Relaxed structures: Ga4AlAsP4

In Ga4AlAsP4, a fraction x of the Al atoms was replaced by In. Every composition used one cell of 20 atoms with 2 of these sites, and the atoms and the lattice relaxed.

Ga8AlInAs2P8 (C2), relaxed in PBEsol (Quantum ESPRESSO):
{"group": "C2", "cell": {"a": 5.524, "b": 27.657, "c": 5.524, "beta": 90.01}, "sites": [["Al", "2b", 0, 0.8984, 0.5], ["As", "4c", 0.2478, 0.5516, 0.2472], ["Ga", "2a", 0, 0.2002, 0], ["Ga", "2a", 0, 0.6045, 0], ["Ga", "2a", 0, 0.7977, 0], ["Ga", "2a", 0, 0.9993, 0], ["Ga", "2b", 0, 0.1032, 0.5], ["Ga", "2b", 0, 0.2976, 0.5], ["Ga", "2b", 0, 0.4994, 0.5], ["Ga", "2b", 0, 0.7013, 0.5], ["In", "2a", 0, 0.3985, 0], ["P", "4c", 0.2382, 0.9511, 0.2621], ["P", "4c", 0.2384, 0.8459, 0.7382], ["P", "4c", 0.2481, 0.2491, 0.7525], ["P", "4c", 0.2498, 0.1522, 0.2519]]}

Ga4InAsP4 (C2), relaxed in r2SCAN (VASP):
{"group": "C2", "cell": {"a": 5.571, "b": 28.022, "c": 3.939, "beta": 134.99}, "sites": [["As", "2b", 0, 0.5532, 0.5], ["Ga", "2a", 0, 0.002, 0], ["Ga", "2a", 0, 0.1998, 0], ["Ga", "2a", 0, 0.6044, 0], ["Ga", "2a", 0, 0.7952, 0], ["In", "2a", 0, 0.3986, 0], ["P", "2b", 0, 0.1521, 0.5], ["P", "2b", 0, 0.3424, 0.5], ["P", "2b", 0, 0.7475, 0.5], ["P", "2b", 0, 0.9548, 0.5]]}

Ga4InAsP4 (started in C2), relaxed in PBEsol (Quantum ESPRESSO):
{"group": "Imm2", "cell": {"a": 3.931, "b": 3.931, "c": 27.934}, "sites": [["As", "2b", 0, 0.5, 0.9468], ["Ga", "2a", 0, 0, 0.2047], ["Ga", "2a", 0, 0, 0.3954], ["Ga", "2a", 0, 0, 0.8], ["Ga", "2a", 0, 0, 0.9983], ["In", "2a", 0, 0, 0.6015], ["P", "2b", 0, 0.5, 0.1575], ["P", "2b", 0, 0.5, 0.3478], ["P", "2b", 0, 0.5, 0.5455], ["P", "2b", 0, 0.5, 0.7524]]}
